Relaxed structures: MgSiO3

In MgSiO3 at 2.5 GPa, every Si atom was replaced by Ge or Sn. Each began in the structure of MgSiO3, and the atoms and the lattice relaxed at 2.5 GPa within its symmetry.

MgSiO3 (R-3), at 2.5 GPa, relaxed in PBE+D3 (CP2K):
{"group": "R-3", "cell": {"a": 4.762, "c": 13.613}, "sites": [["Mg", "6c", 0, 0, 0.3611], ["O", "18f", 0.0115, 0.3831, 0.4261], ["Si", "6c", 0, 0, 0.1575]]}

MgGeO3 (R-3), at 2.5 GPa, relaxed in r2SCAN (VASP):
{"group": "R-3", "cell": {"a": 4.927, "c": 13.651}, "sites": [["Ge", "6c", 0, 0, 0.1533], ["Mg", "6c", 0, 0, 0.358], ["O", "18f", 0.0181, 0.6429, 0.4221]]}

MgGeO3 (R-3), at 2.5 GPa, relaxed in PBEsol (VASP):
{"group": "R-3", "cell": {"a": 4.943, "c": 13.676}, "sites": [["Ge", "6c", 0, 0, 0.1531], ["Mg", "6c", 0, 0, 0.3585], ["O", "18f", 0.0186, 0.6424, 0.4219]]}

MgGeO3 (R-3), at 2.5 GPa, relaxed in PBE+D3 (CP2K):
{"group": "R-3", "cell": {"a": 5.002, "c": 13.802}, "sites": [["Ge", "6c", 0, 0, 0.1522], ["Mg", "6c", 0, 0, 0.3593], ["O", "18f", 0.019, 0.6416, 0.4217]]}

MgSnO3 (R-3), at 2.5 GPa, relaxed in r2SCAN (VASP):
{"group": "R-3", "cell": {"a": 5.245, "c": 13.995}, "sites": [["Mg", "6c", 0, 0, 0.3561], ["O", "18f", 0.0037, 0.7016, 0.7507], ["Sn", "6c", 0, 0, 0.147]]}

MgSnO3 (R-3), at 2.5 GPa, relaxed in PBEsol (VASP):
{"group": "R-3", "cell": {"a": 5.256, "c": 13.996}, "sites": [["Mg", "6c", 0, 0, 0.3565], ["O", "18f", 0.0038, 0.3015, 0.7505], ["Sn", "6c", 0, 0, 0.1466]]}

MgSnO3 (R-3), at 2.5 GPa, relaxed in PBE+D3 (CP2K):
{"group": "R-3", "cell": {"a": 5.331, "c": 14.103}, "sites": [["Mg", "6c", 0, 0, 0.3579], ["O", "18f", 0.005, 0.3012, 0.7502], ["Sn", "6c", 0, 0, 0.1449]]}
